Relaxed structures: MnCo4Ni3

In MnCo4Ni3, every Mn atom was replaced by Fe or W. Each began in the structure of MnCo4Ni3, and the atoms and the lattice relaxed within its symmetry.

FeCo4Ni3 (P-4m2), spin-polarized, relaxed in PBEsol (VASP):
{"group": "P-4m2", "cell": {"a": 3.498, "c": 6.85}, "sites": [["Co", "1a", 0, 0, 0], ["Co", "1b", 0.5, 0.5, 0], ["Co", "2g", 0, 0.5, 0.2441], ["Fe", "1d", 0, 0, 0.5], ["Ni", "1c", 0.5, 0.5, 0.5], ["Ni", "2g", 0, 0.5, 0.7506]]}
